Crystal record: HfWZn6 (P4/mmm)

This crystal was built from TiWZn6 (P4/mmm; itself made from VZn3 by substitution) by replacing Ti by Hf.

GPAW relaxed the cell in LDA, with GPAW's LDA PAW data sets, plane waves to 550 eV, Gaussian smearing of 0.1 eV. A copy was also relaxed with the machine-learned potential PET-OMat-S.

Computing times, on virtual CPUs of a shared server
Method | k-points | One run
LDA (GPAW) | 9×9×5 | 2.1 min on 6 CPUs
r2SCAN (VASP) | 9×9×5 | not given
PET-OMat-S | n/a | 1 s on 1 CPU
One run is the wall time to compute the 8-atom cell from scratch, at fixed geometry with those k-points, plus any analysis of its bands, orbitals and charges, which differs between methods.

The density of states is a broadened average over interpolated bands, and can be 20% or more from the value at the Fermi level itself.

Formation energy (eV/atom): LDA gives −0.083, PET-OMat-S gives −0.040
Volume per atom (Å³): LDA gives 14.10, PET-OMat-S gives 15.37
Bulk modulus (GPa): PET-OMat-S gives 131
Density of states at E_F (states/eV per atom): LDA gives 0.28

It has no band gap in LDA, and the states at the Fermi level are mainly Hf d, Zn p and W d.

At 0 K, PET-OMat-S finds no imaginary vibration in a supercell of 32 atoms.

The crystal is tetragonal (P4/mmm). Its primitive cell in extended XYZ format, in Å:
8
Lattice="-3.8221 0 0 0 -3.8221 0 0 0 7.7209" pbc="T T T"
Hf 0 0 0
Zn -1.911 -1.911 0
Zn -1.911 0 1.996
Zn 0 -1.911 1.996
Zn -1.911 -1.911 3.86
Zn -1.911 0 5.725
Zn 0 -1.911 5.725
W 0 0 3.86